Relaxed structures: RuNi6Zn

In RuNi6Zn, a fraction x of the Ni atoms was replaced by Co. Every composition used one cell of 16 atoms with 12 of these sites, and the atoms and the lattice relaxed.

RuNi6Zn (P4/mmm), relaxed in PBEsol (VASP):
{"group": "P4/mmm", "cell": {"a": 3.53, "c": 7.06}, "sites": [["Ni", "1a", 0, 0, 0], ["Ni", "1b", 0, 0, 0.5], ["Ni", "4i", 0, 0.5, 0.2475], ["Ru", "1c", 0.5, 0.5, 0], ["Zn", "1d", 0.5, 0.5, 0.5]]}

RuCo6Zn (P4/mmm), spin-polarized, relaxed in PBEsol (VASP):
{"group": "P4/mmm", "cell": {"a": 3.527, "c": 6.983}, "sites": [["Co", "1a", 0, 0, 0], ["Co", "1b", 0, 0, 0.5], ["Co", "4i", 0, 0.5, 0.2472], ["Ru", "1c", 0.5, 0.5, 0], ["Zn", "1d", 0.5, 0.5, 0.5]]}
